Relaxed structures: GeSiO4

In GeSiO4, every Ge atom was replaced by Ti, Sn or Hf. Each began in the structure of GeSiO4, and the atoms and the lattice relaxed within its symmetry.

GeSiO4 (R-3m), unstable to distortion according to a learned potential, relaxed in PBE (VASP):
{"group": "R-3m", "cell": {"a": 5.462, "c": 26.761}, "sites": [["Ge", "6c", 0, 0, 0.4354], ["O", "3a", 0, 0, 0], ["O", "3b", 0, 0, 0.5], ["O", "18h", 0.011, 0.5055, 0.7471], ["Si", "6c", 0, 0, 0.0604]]}

TiSiO4 (R-3m), relaxed in PBE (VASP):
{"group": "R-3m", "cell": {"a": 5.628, "c": 27.437}, "sites": [["O", "3a", 0, 0, 0], ["O", "3b", 0, 0, 0.5], ["O", "18h", 0.0178, 0.5089, 0.7456], ["Si", "6c", 0, 0, 0.059], ["Ti", "6c", 0, 0, 0.4338]]}
